Relaxed structures: Tl2MoO4

In Tl2MoO4, one Tl atom in 8 (6-fold site) was replaced by Ca, Cd or Pb. All runs used one cell of 28 atoms, in which the atoms and the lattice relaxed.

Tl2MoO4 (C2), relaxed in r2SCAN:
{"group": "C2", "cell": {"a": 10.453, "b": 6.499, "c": 8.043, "beta": 91.46}, "sites": [["Mo", "4c", 0.1611, 0.5231, 0.3075], ["O", "4c", 0.0504, 0.7292, 0.3025], ["O", "4c", 0.0844, 0.3187, 0.1974], ["O", "4c", 0.1974, 0.097, 0.7946], ["O", "4c", 0.1987, 0.441, 0.5125], ["Tl", "2a", 0, 0.004, 0], ["Tl", "2b", 0, 0.0455, 0.5], ["Tl", "4c", 0.164, 0.5016, 0.8184]]}

Tl2MoO4 (C2), relaxed in PBEsol:
{"group": "C2", "cell": {"a": 10.362, "b": 6.464, "c": 7.973, "beta": 91.87}, "sites": [["Mo", "4c", 0.1611, 0.5237, 0.3073], ["O", "4c", 0.0482, 0.7299, 0.3012], ["O", "4c", 0.0836, 0.3162, 0.1979], ["O", "4c", 0.1972, 0.0979, 0.7972], ["O", "4c", 0.2012, 0.4432, 0.5145], ["Tl", "2a", 0, 0.0013, 0], ["Tl", "2b", 0, 0.0458, 0.5], ["Tl", "4c", 0.163, 0.5009, 0.8209]]}

Tl2MoO4 (C2), relaxed in r2SCAN+rVV10:
{"group": "C2", "cell": {"a": 10.297, "b": 6.395, "c": 7.921, "beta": 91.77}, "sites": [["Mo", "4c", 0.1628, 0.5227, 0.3093], ["O", "4c", 0.047, 0.7274, 0.3058], ["O", "4c", 0.0869, 0.3143, 0.196], ["O", "4c", 0.1959, 0.1017, 0.7968], ["O", "4c", 0.2046, 0.437, 0.5162], ["Tl", "2a", 0, 0.9951, 0], ["Tl", "2b", 0, 0.0519, 0.5], ["Tl", "4c", 0.1654, 0.5089, 0.8252]]}

Tl2MoO4 (C2), relaxed in HSE06:
{"group": "C2", "cell": {"a": 10.719, "b": 6.644, "c": 8.232, "beta": 90.57}, "sites": [["Mo", "4c", 0.1578, 0.5242, 0.304], ["O", "4c", 0.057, 0.7326, 0.299], ["O", "4c", 0.0802, 0.3287, 0.1986], ["O", "4c", 0.1886, 0.4456, 0.5038], ["O", "4c", 0.2017, 0.0885, 0.7928], ["Tl", "2a", 0, 0.0177, 0], ["Tl", "2b", 0, 0.0331, 0.5], ["Tl", "4c", 0.1623, 0.4902, 0.8051]]}

Ca substituting for Tl (6-fold site) in Tl2MoO4 (C2), 1 in 8, relaxed in r2SCAN:
{"group": "C2", "cell": {"a": 19.233, "b": 6.237, "c": 10.584, "beta": 123.27}, "sites": [["Ca", "2a", 0, 0.9792, 0], ["Mo", "4c", 0.1386, 0.4798, 0.282], ["Mo", "4c", 0.1518, 0.9797, 0.8318], ["O", "4c", 0.0856, 0.7166, 0.1801], ["O", "4c", 0.087, 0.2453, 0.1744], ["O", "4c", 0.0883, 0.98, 0.9073], ["O", "4c", 0.1261, 0.211, 0.7157], ["O", "4c", 0.1265, 0.7486, 0.7162], ["O", "4c", 0.1392, 0.468, 0.4492], ["O", "4c", 0.2424, 0.4854, 0.331], ["O", "4c", 0.2432, 0.4791, 0.0175], ["Tl", "2b", 0, 0.4848, 0.5], ["Tl", "4c", 0.0844, 0.4798, 0.8903], ["Tl", "4c", 0.1034, 0.9943, 0.4526], ["Tl", "4c", 0.2483, 0.4798, 0.7542]]}

Ca substituting for Tl (6-fold site) in Tl2MoO4 (C2), 1 in 8, relaxed in PBEsol:
{"group": "C2", "cell": {"a": 19.113, "b": 6.211, "c": 10.484, "beta": 123.24}, "sites": [["Ca", "2a", 0, 0.9786, 0], ["Mo", "4c", 0.1386, 0.4794, 0.2826], ["Mo", "4c", 0.1516, 0.9795, 0.8307], ["O", "4c", 0.0849, 0.7179, 0.1813], ["O", "4c", 0.087, 0.2437, 0.1741], ["O", "4c", 0.0876, 0.9787, 0.9066], ["O", "4c", 0.1255, 0.2125, 0.7136], ["O", "4c", 0.1266, 0.747, 0.7142], ["O", "4c", 0.1398, 0.464, 0.452], ["O", "4c", 0.2428, 0.4802, 0.0166], ["O", "4c", 0.2429, 0.4865, 0.3313], ["Tl", "2b", 0, 0.4862, 0.5], ["Tl", "4c", 0.084, 0.48, 0.8893], ["Tl", "4c", 0.103, 0.9991, 0.4518], ["Tl", "4c", 0.2484, 0.4788, 0.7549]]}

Cd substituting for Tl (6-fold site) in Tl2MoO4 (C2), 1 in 8, relaxed in r2SCAN:
{"group": "C2", "cell": {"a": 18.04, "b": 6.695, "c": 10.482, "beta": 119.32}, "sites": [["Cd", "2a", 0, 0.8078, 0], ["Mo", "4c", 0.1452, 0.9642, 0.8422], ["Mo", "4c", 0.1612, 0.5072, 0.3357], ["O", "4c", 0.0809, 0.989, 0.9295], ["O", "4c", 0.0957, 0.3882, 0.3965], ["O", "4c", 0.1093, 0.7283, 0.2388], ["O", "4c", 0.1224, 0.7354, 0.7461], ["O", "4c", 0.1228, 0.1617, 0.7161], ["O", "4c", 0.1755, 0.3508, 0.2141], ["O", "4c", 0.2404, 0.0758, 0.5123], ["O", "4c", 0.2478, 0.4739, 0.0182], ["Tl", "2b", 0, 0.5375, 0.5], ["Tl", "4c", 0.0895, 0.0194, 0.4458], ["Tl", "4c", 0.0908, 0.4281, 0.9323], ["Tl", "4c", 0.2494, 0.4847, 0.7534]]}

Cd substituting for Tl (6-fold site) in Tl2MoO4 (C2), 1 in 8, relaxed in PBEsol:
{"group": "C2", "cell": {"a": 17.862, "b": 6.67, "c": 10.394, "beta": 118.89}, "sites": [["Cd", "2a", 0, 0.8007, 0], ["Mo", "4c", 0.1445, 0.9657, 0.8422], ["Mo", "4c", 0.1609, 0.5055, 0.3356], ["O", "4c", 0.0785, 0.991, 0.9287], ["O", "4c", 0.0938, 0.3868, 0.3961], ["O", "4c", 0.1104, 0.7299, 0.2408], ["O", "4c", 0.1224, 0.7361, 0.7453], ["O", "4c", 0.1235, 0.164, 0.7158], ["O", "4c", 0.1748, 0.3493, 0.2118], ["O", "4c", 0.2399, 0.0694, 0.5111], ["O", "4c", 0.2484, 0.4746, 0.0166], ["Tl", "2b", 0, 0.5476, 0.5], ["Tl", "4c", 0.0887, 0.0203, 0.4487], ["Tl", "4c", 0.0914, 0.4269, 0.9323], ["Tl", "4c", 0.2494, 0.4857, 0.7526]]}

Pb substituting for Tl (6-fold site) in Tl2MoO4 (C2), 1 in 8, spin-polarized, relaxed in r2SCAN:
{"group": "C2", "cell": {"a": 18.848, "b": 6.5, "c": 10.334, "beta": 121.81}, "sites": [["Mo", "4c", 0.149, 0.5214, 0.9988], ["Mo", "4c", 0.1528, 0.0227, 0.4844], ["O", "4c", 0.0916, 0.3167, 0.0176], ["O", "4c", 0.0946, 0.8262, 0.5063], ["O", "4c", 0.1012, 0.5978, 0.8056], ["O", "4c", 0.1083, 0.0761, 0.2866], ["O", "4c", 0.1438, 0.7312, 0.1035], ["O", "4c", 0.1451, 0.245, 0.5743], ["O", "4c", 0.2433, 0.4356, 0.4323], ["O", "4c", 0.2475, 0.9425, 0.9312], ["Pb", "2a", 0, 0.0086, 0], ["Tl", "2b", 0, 0.5003, 0.5], ["Tl", "4c", 0.0867, 0.0013, 0.7591], ["Tl", "4c", 0.0902, 0.5014, 0.2678], ["Tl", "4c", 0.2474, 0.5483, 0.7522]]}

Pb substituting for Tl (6-fold site) in Tl2MoO4 (C2), 1 in 8, spin-polarized, relaxed in PBEsol:
{"group": "C2", "cell": {"a": 18.634, "b": 6.416, "c": 10.261, "beta": 121.82}, "sites": [["Mo", "4c", 0.149, 0.5204, 0.9984], ["Mo", "4c", 0.1554, 0.0259, 0.4855], ["O", "4c", 0.0921, 0.308, 0.0153], ["O", "4c", 0.1032, 0.0845, 0.2852], ["O", "4c", 0.1035, 0.8121, 0.5119], ["O", "4c", 0.1068, 0.5862, 0.8028], ["O", "4c", 0.1343, 0.7388, 0.0893], ["O", "4c", 0.1446, 0.2378, 0.5844], ["O", "4c", 0.2383, 0.453, 0.4414], ["O", "4c", 0.2438, 0.9529, 0.914], ["Pb", "2a", 0, 0.0109, 0], ["Tl", "2b", 0, 0.4811, 0.5], ["Tl", "4c", 0.0809, 0.9909, 0.7428], ["Tl", "4c", 0.0854, 0.512, 0.2618], ["Tl", "4c", 0.2459, 0.5521, 0.7481]]}

Pb substituting for Tl (6-fold site) in Tl2MoO4 (C2), 1 in 8, spin-polarized, relaxed in r2SCAN+rVV10:
{"group": "C2", "cell": {"a": 18.601, "b": 6.396, "c": 10.191, "beta": 121.73}, "sites": [["Mo", "4c", 0.1502, 0.5224, 0.9984], ["Mo", "4c", 0.1548, 0.0214, 0.4868], ["O", "4c", 0.0925, 0.3121, 0.016], ["O", "4c", 0.0959, 0.8203, 0.508], ["O", "4c", 0.1021, 0.5993, 0.8029], ["O", "4c", 0.1073, 0.0803, 0.2865], ["O", "4c", 0.1423, 0.734, 0.1033], ["O", "4c", 0.1477, 0.2419, 0.5834], ["O", "4c", 0.2404, 0.4309, 0.4334], ["O", "4c", 0.2443, 0.9461, 0.9295], ["Pb", "2a", 0, 0.9989, 0], ["Tl", "2b", 0, 0.4908, 0.5], ["Tl", "4c", 0.0824, 0.0079, 0.7529], ["Tl", "4c", 0.0865, 0.5049, 0.2645], ["Tl", "4c", 0.2473, 0.5543, 0.7535]]}
